Relaxed structures: HfVO4

One point defect at a time was put into HfVO4: O vacancy (site 1 of 4); O vacancy (site 4 of 4); Li interstitial. The perfect cell has 24 atoms. Its lattice was held, and the atoms relaxed.

HfVO4 (P21), spin-polarized, relaxed in r2SCAN:
{"group": "P2_1", "cell": {"a": 4.915, "b": 5.012, "c": 5.115, "beta": 99.18}, "sites": [["Hf", "2a", 0.2832, 0.5359, 0.9591], ["O", "2a", 0.0602, 0.6847, 0.5879], ["O", "2a", 0.0898, 0.8506, 0.1052], ["O", "2a", 0.4398, 0.2333, 0.7142], ["O", "2a", 0.4505, 0.2516, 0.2403], ["V", "2a", 0.2708, 0.9439, 0.4587]]}

A neutral O vacancy (site 1 of 4) in HfVO4 (P21), 24-atom cell, spin-polarized, relaxed in r2SCAN:
23
Lattice="4.0845 0 5.0616 -4.9154 5.0117 -0.0144 -4.9154 -5.0117 -0.0144" pbc="T T T"
Hf -6.368 2.69 0.182
Hf -6.26 -2.351 0.337
O -4.538 -3.316 0.507
O -4.648 1.699 0.507
O -2.934 3.707 1.058
O -3.015 -1.278 1.304
O -7.244 1.133 1.409
O -2.351 1.088 1.357
O -0.665 -1.578 2.075
V -3.872 -2.815 2.237
O -5.56 -1.679 2.205
V -3.933 2.289 2.26
V -1.615 -0.173 2.585
V -6.575 -0.268 2.76
O -5.125 0.832 2.959
O -0.174 0.842 2.963
O 1.598 -1.236 3.645
O -2.86 1.263 3.783
O -2.995 -3.407 3.879
O -1.363 -0.776 4.46
O -1.136 4.254 4.585
Hf 0.52 0.198 4.83
Hf -4.305 0.236 4.853

A neutral O vacancy (site 1 of 4) in HfVO4 (P21), 24-atom cell, spin-polarized, relaxed in PBEsol:
23
Lattice="4.0469 0 4.9772 -4.8794 5.0175 -0.0066 -4.8794 -5.0175 -0.0066" pbc="T T T"
Hf -6.325 2.705 0.206
O -4.409 -3.158 0.388
Hf -6.226 -2.354 0.356
O -4.563 1.772 0.427
O -2.915 3.751 1.086
O -2.357 1.11 1.344
O -2.963 -1.237 1.355
O -7.216 1.147 1.405
O -0.657 -1.691 2.109
V -3.884 -2.832 2.234
O -5.526 -1.742 2.24
V -3.941 2.258 2.236
V -1.652 -0.212 2.594
V -6.599 -0.26 2.714
O -5.007 0.751 2.821
O -0.143 0.796 2.807
O 1.523 -1.303 3.594
O -2.818 1.27 3.717
O -2.916 -3.508 3.812
O -1.364 -0.722 4.443
O -1.234 4.38 4.567
Hf 0.537 0.182 4.76
Hf -4.299 0.253 4.761

A neutral O vacancy (site 4 of 4) in HfVO4 (P21), 24-atom cell, spin-polarized, relaxed in r2SCAN:
23
Lattice="4.0845 0 5.0616 -4.9154 5.0117 -0.0144 -4.9154 -5.0117 -0.0144" pbc="T T T"
Hf -6.362 2.619 0.094
Hf -6.345 -2.28 0.175
O -4.583 -3.234 0.482
O -4.615 1.76 0.545
O -2.958 3.765 1.236
O -2.655 -1.222 1.257
O -7.323 1.199 1.367
O -2.415 1.218 1.404
O -5.502 -1.598 2.068
V -4.032 -2.74 2.284
V -3.78 2.148 2.327
V -6.729 -0.168 2.722
V -1.887 -0.155 2.784
O -0.154 0.823 2.9
O -5.114 1.052 2.918
O 1.503 -1.422 3.604
O -3.419 -1.306 3.65
O -2.854 -3.739 3.837
O -2.821 1.207 3.817
O -1.09 -0.853 4.428
O -1.22 4.258 4.61
Hf 0.602 0.184 4.817
Hf -4.387 0.162 4.861

A neutral O vacancy (site 4 of 4) in HfVO4 (P21), 24-atom cell, spin-polarized, relaxed in PBEsol:
23
Lattice="4.0469 0 4.9772 -4.8794 5.0175 -0.0066 -4.8794 -5.0175 -0.0066" pbc="T T T"
Hf -6.32 2.625 0.117
Hf -6.305 -2.28 0.186
O -4.49 -3.16 0.454
O -4.553 1.782 0.487
O -2.925 3.78 1.24
O -2.655 -1.233 1.289
O -7.237 1.166 1.354
O -2.371 1.2 1.361
O -5.512 -1.634 2.112
V -3.976 -2.744 2.261
V -3.796 2.15 2.257
V -6.653 -0.201 2.694
V -1.877 -0.133 2.744
O -0.171 0.773 2.81
O -5.119 0.959 2.876
O 1.471 -1.418 3.572
O -3.396 -1.308 3.602
O -2.836 -3.722 3.737
O -2.81 1.217 3.739
O -1.124 -0.794 4.409
O -1.264 4.315 4.588
Hf 0.618 0.167 4.726
Hf -4.361 0.172 4.795

A neutral Li interstitial in HfVO4 (P21), 24-atom cell, spin-polarized, relaxed in r2SCAN:
25
Lattice="4.0845 0 5.0616 -4.9154 5.0117 -0.0144 -4.9154 -5.0117 -0.0144" pbc="T T T"
Hf -6.315 2.717 0.194
Hf -6.373 -2.294 0.283
O -4.579 -3.251 0.519
O -4.549 1.764 0.5
O -2.875 -1.226 1.245
O -2.923 3.803 1.265
O -7.269 1.192 1.462
O -2.405 1.21 1.462
O -5.58 -1.635 2.145
O -0.577 -1.63 2.116
V -4.001 -2.748 2.311
V -3.919 2.267 2.288
V -6.713 -0.331 2.762
V -1.765 -0.175 2.802
Li -1.476 -2.926 2.893
O -5.077 0.877 2.95
O -0.184 0.887 2.975
O -3.335 -1.337 3.666
O 1.59 -1.318 3.651
O -2.796 -3.738 3.878
O -2.825 1.283 3.853
O -1.137 -0.788 4.579
O -1.153 4.267 4.556
Hf -4.307 0.205 4.85
Hf 0.607 0.183 4.882

A neutral Li interstitial in HfVO4 (P21), 24-atom cell, spin-polarized, relaxed in PBEsol:
25
Lattice="4.0469 0 4.9772 -4.8794 5.0175 -0.0066 -4.8794 -5.0175 -0.0066" pbc="T T T"
Hf -6.273 2.724 0.202
Hf -6.339 -2.296 0.303
O -4.515 -3.191 0.464
O -4.472 1.833 0.458
O -2.869 -1.222 1.26
O -2.908 3.822 1.279
O -7.216 1.191 1.428
O -2.36 1.174 1.429
O -0.599 -1.642 2.122
O -5.54 -1.698 2.186
V -3.997 -2.754 2.284
V -3.864 2.282 2.264
V -6.67 -0.318 2.737
V -1.768 -0.21 2.744
Li -1.437 -2.969 2.867
O -5.031 0.815 2.855
O -0.163 0.829 2.873
O -3.335 -1.355 3.626
O 1.551 -1.331 3.616
O -2.789 -3.733 3.801
O -2.791 1.29 3.765
O -1.196 -0.718 4.547
O -1.182 4.328 4.536
Hf -4.273 0.215 4.77
Hf 0.589 0.189 4.802
